Relaxed structures: LuNbO4

In LuNbO4, every O atom was replaced by S or Se. Each began in the structure of LuNbO4, and the atoms and the lattice relaxed within its symmetry.

LuNbO4 (C2/c), relaxed in r2SCAN (VASP):
{"group": "C2/c", "cell": {"a": 7.018, "b": 10.846, "c": 5.058, "beta": 132.06}, "sites": [["Lu", "4e", 0, 0.1283, 0.75], ["Nb", "4e", 0, 0.3908, 0.25], ["O", "8f", 0.1638, 0.2881, 0.1622], ["O", "8f", 0.2496, 0.4678, 0.7068]]}

LuNbS4 (C2/c), relaxed in PBEsol (VASP):
{"group": "C2/c", "cell": {"a": 7.578, "b": 13.152, "c": 6.038, "beta": 126.44}, "sites": [["Lu", "4e", 0, 0.1296, 0.75], ["Nb", "4e", 0, 0.4161, 0.25], ["S", "8f", 0.1193, 0.2901, 0.1025], ["S", "8f", 0.2377, 0.0346, 0.2574]]}

LuNbSe4 (C2/c), relaxed in PBEsol (VASP):
{"group": "C2/c", "cell": {"a": 7.86, "b": 13.845, "c": 6.322, "beta": 125.86}, "sites": [["Lu", "4e", 0, 0.1295, 0.75], ["Nb", "4e", 0, 0.4177, 0.25], ["Se", "8f", 0.1159, 0.2897, 0.096], ["Se", "8f", 0.2353, 0.0353, 0.2555]]}
